Relaxed structures: Sn2Si3GeN8

One point defect at a time was put into Sn2Si3GeN8: N vacancy (site 3 of 8); Sn interstitial. The perfect cell has 28 atoms. Its lattice was held, and the atoms relaxed.

Sn2Si3GeN8 (Pm), relaxed in r2SCAN+D3(BJ)-ATM:
{"group": "Pm", "cell": {"a": 7.893, "b": 3.084, "c": 8.034, "beta": 117.84}, "sites": [["Ge", "1a", 0.2335, 0, 0.4076], ["N", "1a", 0.3079, 0, 0.6654], ["N", "1a", 0.3404, 0, 0.0318], ["N", "1a", 0.6392, 0, 0.6212], ["N", "1a", 0.9656, 0, 0.3163], ["N", "1b", 0.054, 0.5, 0.7435], ["N", "1b", 0.2943, 0.5, 0.3132], ["N", "1b", 0.6535, 0.5, 0.2937], ["N", "1b", 0.7363, 0.5, 0.997], ["Si", "1a", 0.1768, 0, 0.7876], ["Si", "1b", 0.406, 0.5, 0.1672], ["Si", "1b", 0.8366, 0.5, 0.2352], ["Sn", "1a", 0.5907, 0, 0.8436], ["Sn", "1b", 0.7654, 0.5, 0.5767]]}

A neutral N vacancy (site 3 of 8) in Sn2Si3GeN8 (Pm), 28-atom cell, spin-polarized, relaxed in r2SCAN:
27
Lattice="0 -6.1822 0 7.9193 0 0.1047 -3.8707 3.0911 7.0694" pbc="T T T"
N 2.588 -4.634 0.25
N 2.588 -1.548 0.25
Si 2.708 0 1.14
Si 2.545 -3.091 1.248
Si 5.716 -3.091 1.752
Si 5.738 0 1.757
N 4.032 -3.091 2.137
N 1.103 -3.091 2.249
N 4.064 0 2.165
N 6.404 -4.637 2.345
N 6.404 -1.545 2.345
Ge 0.286 -4.704 2.921
Ge 0.286 -1.479 2.921
Sn 3.8 -3.091 4.141
Sn 3.834 0 4.173
N 2.64 -1.531 4.445
N 2.64 1.531 4.445
N -0.152 -1.59 4.764
N -0.152 1.59 4.764
N -2.488 -3.091 5.27
N -2.451 0 5.268
Si -1.659 -1.552 5.578
Si -1.659 1.552 5.578
Sn 1.407 -1.542 6.024
Sn 1.407 1.542 6.024
N 1.956 -3.091 7.128
N 1.971 0 7.126

A neutral N vacancy (site 3 of 8) in Sn2Si3GeN8 (Pm), 28-atom cell, spin-polarized, relaxed in PBEsol:
27
Lattice="0 -6.1836 0 7.9073 0 0.107 -3.8628 3.0918 7.067" pbc="T T T"
N 2.589 -4.638 0.243
N 2.589 -1.546 0.243
Si 2.689 0 1.149
Si 2.554 -3.092 1.235
Si 5.74 -3.092 1.767
Si 5.745 0 1.777
N 4.043 -3.092 2.129
N 1.113 -3.092 2.234
N 4.058 0 2.17
N 6.418 -4.641 2.363
N 6.418 -1.542 2.363
Ge 0.334 -4.707 2.929
Ge 0.334 -1.476 2.929
Sn 3.764 -3.092 4.13
Sn 3.799 0 4.178
N 2.577 -1.531 4.409
N 2.577 1.531 4.409
N -0.154 -1.592 4.763
N -0.154 1.592 4.763
N -2.514 -3.092 5.267
N -2.471 0 5.27
Si -1.672 -1.555 5.565
Si -1.672 1.555 5.565
Sn 1.391 -1.543 6.048
Sn 1.391 1.543 6.048
N 1.992 -3.092 7.134
N 2.022 0 7.126

A neutral N vacancy (site 3 of 8) in Sn2Si3GeN8 (Pm), 28-atom cell, spin-polarized, relaxed in r2SCAN+D3(BJ)-ATM:
27
Lattice="0 -6.169 0 7.8923 0 0.1112 -3.8514 3.0845 7.051" pbc="T T T"
N 2.58 -4.625 0.25
N 2.58 -1.544 0.25
Si 2.691 0 1.144
Si 2.539 -3.084 1.243
Si 5.71 -3.084 1.754
Si 5.723 0 1.763
N 4.025 -3.084 2.128
N 1.101 -3.084 2.241
N 4.049 0 2.163
N 6.389 -4.628 2.352
N 6.389 -1.541 2.352
Ge 0.297 -4.696 2.917
Ge 0.297 -1.473 2.917
Sn 3.786 -3.084 4.129
Sn 3.818 0 4.168
N 2.621 -1.529 4.428
N 2.621 1.529 4.428
N -0.149 -1.585 4.754
N -0.149 1.585 4.754
N -2.483 -3.084 5.256
N -2.446 0 5.259
Si -1.655 -1.549 5.564
Si -1.655 1.549 5.564
Sn 1.403 -1.538 6.02
Sn 1.403 1.538 6.02
N 1.964 -3.084 7.117
N 1.999 0 7.111

A neutral Sn interstitial in Sn2Si3GeN8 (Pm), 28-atom cell, relaxed in r2SCAN (doubtful: the result may have an error that comes from the set-up or the analysis):
29
Lattice="0 -6.1822 0 7.9193 0 0.1047 -3.8707 3.0911 7.0694" pbc="T T T"
N 2.533 -1.604 0.097
N 6.499 -6.056 0.232
N 2.388 -4.628 0.17
Si 2.46 -3.118 1.145
Si 2.511 -0.006 1.062
Si 5.768 0.059 1.744
Si 5.537 -3.047 1.779
N 4.017 0.007 1.946
N 3.867 -3.101 2.151
N 1.128 -0.012 2.211
N 1.081 -3.106 2.267
N 6.262 -4.533 2.38
N 6.355 -1.552 2.368
Ge 0.155 -4.646 2.777
Ge 0.262 -1.545 2.997
Sn 3.624 0.01 3.958
Sn 3.648 -3.081 4.154
N 2.495 -1.522 4.434
N -0.262 1.349 4.527
N -0.199 -1.509 4.743
N 2.731 1.518 4.903
N -2.589 -0.067 5.045
N -2.521 -3.132 5.133
Si -1.747 1.461 5.334
Si -1.738 -1.565 5.464
Sn 1.375 -1.655 6.129
Sn 0.932 1.824 6.092
Sn 3.707 1.398 7.044
N 1.672 0.128 7.123

A neutral Sn interstitial in Sn2Si3GeN8 (Pm), 28-atom cell, relaxed in PBEsol (doubtful: the result may have an error that comes from the set-up or the analysis):
29
Lattice="0 -6.1836 0 7.9073 0 0.107 -3.8628 3.0918 7.067" pbc="T T T"
N 2.52 -1.615 0.083
N 6.512 -6.015 0.23
N 2.387 -4.634 0.162
Si 2.518 -0.013 1.044
Si 2.46 -3.124 1.133
Si 5.548 -3.033 1.8
Si 5.774 0.066 1.751
N 4.02 -0.001 1.936
N 3.865 -3.097 2.148
N 1.076 -3.111 2.244
N 1.141 -0.01 2.201
N 6.249 -4.53 2.416
N 6.373 -1.537 2.379
Ge 0.167 -4.652 2.781
Ge 0.314 -1.544 3.021
Sn 3.595 0.012 3.945
Sn 3.615 -3.081 4.15
N 2.426 -1.523 4.387
N -0.25 1.315 4.534
N -0.196 -1.539 4.761
N 2.704 1.518 4.903
N -2.614 -0.08 5.048
N -2.538 -3.14 5.129
Si -1.756 1.45 5.312
Si -1.75 -1.576 5.458
Sn 1.377 -1.634 6.149
Sn 0.917 1.83 6.122
N 1.701 0.139 7.136
Sn 3.73 1.42 7.051

A neutral Sn interstitial in Sn2Si3GeN8 (Pm), 28-atom cell, relaxed in r2SCAN+D3(BJ)-ATM (doubtful: the result may have an error that comes from the set-up or the analysis):
29
Lattice="0 -6.169 0 7.8923 0 0.1112 -3.8514 3.0845 7.051" pbc="T T T"
N 2.526 -1.602 0.096
N 6.493 -6.035 0.235
N 2.378 -4.618 0.17
Si 2.453 -3.111 1.143
Si 2.504 -0.006 1.057
Si 5.758 0.06 1.744
Si 5.524 -3.039 1.785
N 4.009 0.007 1.938
N 3.856 -3.095 2.15
N 1.13 -0.011 2.208
N 1.081 -3.099 2.264
N 6.243 -4.523 2.387
N 6.34 -1.546 2.371
Ge 0.161 -4.636 2.774
Ge 0.272 -1.541 2.996
Sn 3.609 0.011 3.944
Sn 3.632 -3.074 4.15
N 2.478 -1.517 4.419
N -0.254 1.342 4.52
N -0.196 -1.508 4.736
N 2.719 1.513 4.895
N -2.583 -0.069 5.028
N -2.512 -3.127 5.12
Si -1.741 1.456 5.318
Si -1.734 -1.563 5.45
Sn 1.373 -1.65 6.123
Sn 0.928 1.822 6.088
Sn 3.702 1.389 7.031
N 1.675 0.129 7.112
